Relaxed structures: SrRh4P3

In SrRh4P3, every Rh atom was replaced by Co, Cu or Ir. Each began in the structure of SrRh4P3, and the atoms and the lattice relaxed within its symmetry.

SrRh4P3 (P4/mmm), relaxed in PBEsol (GPAW):
{"group": "P4/mmm", "cell": {"a": 3.92, "c": 8.502}, "sites": [["P", "1b", 0, 0, 0.5], ["P", "2h", 0.5, 0.5, 0.1884], ["Rh", "4i", 0, 0.5, 0.3346], ["Sr", "1a", 0, 0, 0]]}

SrRh4P3 (P4/mmm), relaxed in MS-PBEl (VASP):
{"group": "P4/mmm", "cell": {"a": 3.916, "c": 8.716}, "sites": [["P", "1b", 0, 0, 0.5], ["P", "2h", 0.5, 0.5, 0.196], ["Rh", "4i", 0, 0.5, 0.3387], ["Sr", "1a", 0, 0, 0]]}

SrRh4P3 (P4/mmm), relaxed in BLYP (SIESTA):
{"group": "P4/mmm", "cell": {"a": 4.033, "c": 8.881}, "sites": [["P", "1b", 0, 0, 0.5], ["P", "2h", 0.5, 0.5, 0.1931], ["Rh", "4i", 0, 0.5, 0.3354], ["Sr", "1a", 0, 0, 0]]}

SrCo4P3 (P4/mmm), relaxed in PBEsol (GPAW):
{"group": "P4/mmm", "cell": {"a": 3.653, "c": 8.41}, "sites": [["Co", "4i", 0, 0.5, 0.3461], ["P", "1b", 0, 0, 0.5], ["P", "2h", 0.5, 0.5, 0.2056], ["Sr", "1a", 0, 0, 0]]}

SrCo4P3 (P4/mmm), relaxed in MS-PBEl (VASP):
{"group": "P4/mmm", "cell": {"a": 3.65, "c": 8.581}, "sites": [["Co", "4i", 0, 0.5, 0.3495], ["P", "1b", 0, 0, 0.5], ["P", "2h", 0.5, 0.5, 0.2107], ["Sr", "1a", 0, 0, 0]]}

SrCo4P3 (P4/mmm), relaxed in BLYP (SIESTA):
{"group": "P4/mmm", "cell": {"a": 3.758, "c": 8.731}, "sites": [["Co", "4i", 0, 0.5, 0.3471], ["P", "1b", 0, 0, 0.5], ["P", "2h", 0.5, 0.5, 0.2093], ["Sr", "1a", 0, 0, 0]]}

SrCu4P3 (P4/mmm), relaxed in PBEsol (GPAW):
{"group": "P4/mmm", "cell": {"a": 4.038, "c": 7.369}, "sites": [["Cu", "4i", 0, 0.5, 0.3262], ["P", "1b", 0, 0, 0.5], ["P", "2h", 0.5, 0.5, 0.1554], ["Sr", "1a", 0, 0, 0]]}

SrCu4P3 (P4/mmm), relaxed in MS-PBEl (VASP):
{"group": "P4/mmm", "cell": {"a": 4.065, "c": 7.422}, "sites": [["Cu", "4i", 0, 0.5, 0.3285], ["P", "1b", 0, 0, 0.5], ["P", "2h", 0.5, 0.5, 0.1556], ["Sr", "1a", 0, 0, 0]]}

SrCu4P3 (P4/mmm), relaxed in BLYP (SIESTA):
{"group": "P4/mmm", "cell": {"a": 4.211, "c": 7.678}, "sites": [["Cu", "4i", 0, 0.5, 0.3274], ["P", "1b", 0, 0, 0.5], ["P", "2h", 0.5, 0.5, 0.1551], ["Sr", "1a", 0, 0, 0]]}

SrIr4P3 (P4/mmm), relaxed in PBEsol (GPAW):
{"group": "P4/mmm", "cell": {"a": 3.937, "c": 8.559}, "sites": [["Ir", "4i", 0, 0.5, 0.3339], ["P", "1b", 0, 0, 0.5], ["P", "2h", 0.5, 0.5, 0.1887], ["Sr", "1a", 0, 0, 0]]}

SrIr4P3 (P4/mmm), relaxed in MS-PBEl (VASP):
{"group": "P4/mmm", "cell": {"a": 3.931, "c": 8.757}, "sites": [["Ir", "4i", 0, 0.5, 0.3378], ["P", "1b", 0, 0, 0.5], ["P", "2h", 0.5, 0.5, 0.1953], ["Sr", "1a", 0, 0, 0]]}

SrIr4P3 (P4/mmm), relaxed in BLYP (SIESTA):
{"group": "P4/mmm", "cell": {"a": 4.047, "c": 8.929}, "sites": [["Ir", "4i", 0, 0.5, 0.3338], ["P", "1b", 0, 0, 0.5], ["P", "2h", 0.5, 0.5, 0.1929], ["Sr", "1a", 0, 0, 0]]}

SrCo4P3 (P4/mmm), held on the lattice of SrRh4P3, relaxed in r2SCAN (VASP):
{"group": "P4/mmm", "cell": {"a": 3.921, "c": 8.674}, "sites": [["Co", "4i", 0, 0.5, 0.3518], ["P", "1b", 0, 0, 0.5], ["P", "2h", 0.5, 0.5, 0.2248], ["Sr", "1a", 0, 0, 0]]}

SrCo4P3 (P4/mmm), held on the lattice of SrRh4P3, relaxed in PBEsol (GPAW):
{"group": "P4/mmm", "cell": {"a": 3.92, "c": 8.502}, "sites": [["Co", "4i", 0, 0.5, 0.3495], ["P", "1b", 0, 0, 0.5], ["P", "2h", 0.5, 0.5, 0.2203], ["Sr", "1a", 0, 0, 0]]}

SrCo4P3 (P4/mmm), held on the lattice of SrRh4P3, relaxed in MS-PBEl (VASP):
{"group": "P4/mmm", "cell": {"a": 3.916, "c": 8.716}, "sites": [["Co", "4i", 0, 0.5, 0.3526], ["P", "1b", 0, 0, 0.5], ["P", "2h", 0.5, 0.5, 0.2232], ["Sr", "1a", 0, 0, 0]]}

SrCo4P3 (P4/mmm), held on the lattice of SrRh4P3, relaxed in BLYP (SIESTA):
{"group": "P4/mmm", "cell": {"a": 4.033, "c": 8.881}, "sites": [["Co", "4i", 0, 0.5, 0.3506], ["P", "1b", 0, 0, 0.5], ["P", "2h", 0.5, 0.5, 0.2239], ["Sr", "1a", 0, 0, 0]]}
